Relaxed structures: LaAgIn5

In LaAgIn5, every Ag atom was replaced by Rh, Ir or Au. Each began in the structure of LaAgIn5, and the atoms and the lattice relaxed within its symmetry.

LaAgIn5 (P4/mmm), relaxed in vdW-DF3-opt1 (Quantum ESPRESSO):
{"group": "P4/mmm", "cell": {"a": 4.835, "c": 7.552}, "sites": [["Ag", "1b", 0, 0, 0.5], ["In", "1c", 0.5, 0.5, 0], ["In", "4i", 0, 0.5, 0.2963], ["La", "1a", 0, 0, 0]]}

LaAgIn5 (P4/mmm), relaxed in LDA (GPAW):
{"group": "P4/mmm", "cell": {"a": 4.746, "c": 7.44}, "sites": [["Ag", "1b", 0, 0, 0.5], ["In", "1c", 0.5, 0.5, 0], ["In", "4i", 0, 0.5, 0.2967], ["La", "1a", 0, 0, 0]]}

LaAgIn5 (P4/mmm), relaxed in SCAN (VASP):
{"group": "P4/mmm", "cell": {"a": 4.882, "c": 7.52}, "sites": [["Ag", "1b", 0, 0, 0.5], ["In", "1c", 0.5, 0.5, 0], ["In", "4i", 0, 0.5, 0.2964], ["La", "1a", 0, 0, 0]]}

LaAgIn5 (P4/mmm), relaxed in HSE06 (our DFT code):
{"group": "P4/mmm", "cell": {"a": 4.88, "c": 7.625}, "sites": [["Ag", "1b", 0, 0, 0.5], ["In", "1c", 0.5, 0.5, 0], ["In", "4i", 0, 0.5, 0.2967], ["La", "1a", 0, 0, 0]]}

LaAgIn5 (P4/mmm), relaxed in HISS+SOC (our DFT code):
{"group": "P4/mmm", "cell": {"a": 4.868, "c": 7.592}, "sites": [["Ag", "1b", 0, 0, 0.5], ["In", "1c", 0.5, 0.5, 0], ["In", "4i", 0, 0.5, 0.2973], ["La", "1a", 0, 0, 0]]}

LaRhIn5 (P4/mmm), relaxed in LDA (GPAW):
{"group": "P4/mmm", "cell": {"a": 4.613, "c": 7.46}, "sites": [["In", "1c", 0.5, 0.5, 0], ["In", "4i", 0, 0.5, 0.306], ["La", "1a", 0, 0, 0], ["Rh", "1b", 0, 0, 0.5]]}

LaRhIn5 (P4/mmm), relaxed in SCAN (VASP):
{"group": "P4/mmm", "cell": {"a": 4.71, "c": 7.546}, "sites": [["In", "1c", 0.5, 0.5, 0], ["In", "4i", 0, 0.5, 0.3074], ["La", "1a", 0, 0, 0], ["Rh", "1b", 0, 0, 0.5]]}

LaRhIn5 (P4/mmm), relaxed in HSE06 (our DFT code):
{"group": "P4/mmm", "cell": {"a": 4.696, "c": 7.635}, "sites": [["In", "1c", 0.5, 0.5, 0], ["In", "4i", 0, 0.5, 0.3085], ["La", "1a", 0, 0, 0], ["Rh", "1b", 0, 0, 0.5]]}

LaRhIn5 (P4/mmm), relaxed in HISS+SOC (our DFT code):
{"group": "P4/mmm", "cell": {"a": 4.681, "c": 7.603}, "sites": [["In", "1c", 0.5, 0.5, 0], ["In", "4i", 0, 0.5, 0.3089], ["La", "1a", 0, 0, 0], ["Rh", "1b", 0, 0, 0.5]]}

LaIrIn5 (P4/mmm), relaxed in r2SCAN (our DFT code):
{"group": "P4/mmm", "cell": {"a": 4.718, "c": 7.618}, "sites": [["In", "1c", 0.5, 0.5, 0], ["In", "4i", 0, 0.5, 0.3075], ["Ir", "1b", 0, 0, 0.5], ["La", "1a", 0, 0, 0]]}

LaIrIn5 (P4/mmm), relaxed in LDA (GPAW):
{"group": "P4/mmm", "cell": {"a": 4.626, "c": 7.435}, "sites": [["In", "1c", 0.5, 0.5, 0], ["In", "4i", 0, 0.5, 0.3051], ["Ir", "1b", 0, 0, 0.5], ["La", "1a", 0, 0, 0]]}

LaIrIn5 (P4/mmm), relaxed in SCAN (VASP):
{"group": "P4/mmm", "cell": {"a": 4.704, "c": 7.538}, "sites": [["In", "1c", 0.5, 0.5, 0], ["In", "4i", 0, 0.5, 0.3075], ["Ir", "1b", 0, 0, 0.5], ["La", "1a", 0, 0, 0]]}

LaIrIn5 (P4/mmm), relaxed in HSE06 (our DFT code):
{"group": "P4/mmm", "cell": {"a": 4.704, "c": 7.631}, "sites": [["In", "1c", 0.5, 0.5, 0], ["In", "4i", 0, 0.5, 0.3078], ["Ir", "1b", 0, 0, 0.5], ["La", "1a", 0, 0, 0]]}

LaIrIn5 (P4/mmm), relaxed in HISS+SOC (our DFT code):
{"group": "P4/mmm", "cell": {"a": 4.686, "c": 7.603}, "sites": [["In", "1c", 0.5, 0.5, 0], ["In", "4i", 0, 0.5, 0.3085], ["Ir", "1b", 0, 0, 0.5], ["La", "1a", 0, 0, 0]]}

LaAuIn5 (P4/mmm), relaxed in vdW-DF3-opt1 (Quantum ESPRESSO):
{"group": "P4/mmm", "cell": {"a": 4.819, "c": 7.567}, "sites": [["Au", "1b", 0, 0, 0.5], ["In", "1c", 0.5, 0.5, 0], ["In", "4i", 0, 0.5, 0.2954], ["La", "1a", 0, 0, 0]]}

LaAuIn5 (P4/mmm), relaxed in LDA (GPAW):
{"group": "P4/mmm", "cell": {"a": 4.74, "c": 7.446}, "sites": [["Au", "1b", 0, 0, 0.5], ["In", "1c", 0.5, 0.5, 0], ["In", "4i", 0, 0.5, 0.2953], ["La", "1a", 0, 0, 0]]}

LaAuIn5 (P4/mmm), relaxed in SCAN (VASP):
{"group": "P4/mmm", "cell": {"a": 4.819, "c": 7.561}, "sites": [["Au", "1b", 0, 0, 0.5], ["In", "1c", 0.5, 0.5, 0], ["In", "4i", 0, 0.5, 0.2965], ["La", "1a", 0, 0, 0]]}

LaAuIn5 (P4/mmm), relaxed in HSE06 (our DFT code):
{"group": "P4/mmm", "cell": {"a": 4.853, "c": 7.613}, "sites": [["Au", "1b", 0, 0, 0.5], ["In", "1c", 0.5, 0.5, 0], ["In", "4i", 0, 0.5, 0.2968], ["La", "1a", 0, 0, 0]]}

LaAuIn5 (P4/mmm), relaxed in HISS+SOC (our DFT code):
{"group": "P4/mmm", "cell": {"a": 4.829, "c": 7.585}, "sites": [["Au", "1b", 0, 0, 0.5], ["In", "1c", 0.5, 0.5, 0], ["In", "4i", 0, 0.5, 0.2978], ["La", "1a", 0, 0, 0]]}
